Orthorhombic Ca3Pd6SnPb2 from first principles

Ca3Pd6SnPb2 was derived from CaPd2Sn (R-3m) by replacing 66.7% of the Sn by Pb in an ordered pattern.

The geometry is from PBEsol (420 eV cutoff) under symmetry constraints. Values from the machine-learned potential MACE-MPA-0 and r2SCAN follow a separate relaxation.

Computing times, on virtual CPUs of a shared AMD EPYC server
Method | k-points | One run
PBEsol | 6×6×6 | 2.5 min on 1 CPU
r2SCAN | 6×6×6 | 92 s on 1 CPU
MACE-MPA-0 | n/a | under 1 s on 1 CPU
One run is the wall time to compute the 12-atom cell from scratch, at fixed geometry with those k-points, plus any analysis of its bands, orbitals and charges, which differs between methods.

The density of states is a broadened average over interpolated bands, and can be 20% or more from the value at the Fermi level itself.

The crystal is orthorhombic (Immm). Its primitive cell in POSCAR format:
Ca3Pd6SnPb2
1.0
2.7451 0 -3.8833
-5.5269 0 -3.9064
4.136 7.1304 0.0115
Ca Pd Pb Sn
3 6 2 1
Direct
0.9935 0.0065 0.013
0.3398 0.6602 0.3203
0.6667 0.3333 0.6667
0.5075 0.7554 0.985
0.8258 0.437 0.3483
0.1667 0.0619 0.6667
0.5076 0.2296 0.985
0.8259 0.9113 0.3483
0.1667 0.6047 0.6667
0.0025 0.4975 0.995
0.3308 0.1692 0.3384
0.6667 0.8333 0.6667

Method | Formation energy (eV/atom) | Volume per atom (Å³) | Bulk modulus (GPa) | Density of states within 0.4 eV of E_F (states/eV per atom)
PBEsol | −0.608 | 19.13 | n/a | 0.47
MACE-MPA-0 | −0.611 | 20.32 | 64 | n/a
r2SCAN | −0.638 | 19.68 | n/a | 0.45

It has no band gap in PBEsol.

At 0 K, PBEsol finds a vibration that is very soft or unstable. Its PBEsol energy of mixing from CaPd2Sn and CaPd2Pb in the R-3m structure is −6 meV/atom.